Relaxed structures: Ga4Al2P3As3

In Ga4Al2P3As3, every P atom was replaced by N or Sb. Each began in the structure of Ga4Al2P3As3, and the atoms and the lattice relaxed within its symmetry.

Ga4Al2N3As3 (P-4m2), relaxed in PBEsol (VASP):
{"group": "P-4m2", "cell": {"a": 3.569, "c": 15.198}, "sites": [["Al", "2g", 0, 0.5, 0.2272], ["As", "1a", 0, 0, 0], ["As", "2e", 0, 0, 0.3312], ["Ga", "2g", 0, 0.5, 0.5661], ["Ga", "2g", 0, 0.5, 0.898], ["N", "1c", 0.5, 0.5, 0.5], ["N", "2f", 0.5, 0.5, 0.1696]]}

Ga4Al2Sb3As3 (P-4m2), relaxed in PBEsol (VASP):
{"group": "P-4m2", "cell": {"a": 4.18, "c": 17.68}, "sites": [["Al", "2g", 0, 0.5, 0.2565], ["As", "1a", 0, 0, 0], ["As", "2e", 0, 0, 0.3336], ["Ga", "2g", 0, 0.5, 0.5887], ["Ga", "2g", 0, 0.5, 0.9228], ["Sb", "1c", 0.5, 0.5, 0.5], ["Sb", "2f", 0.5, 0.5, 0.1661]]}
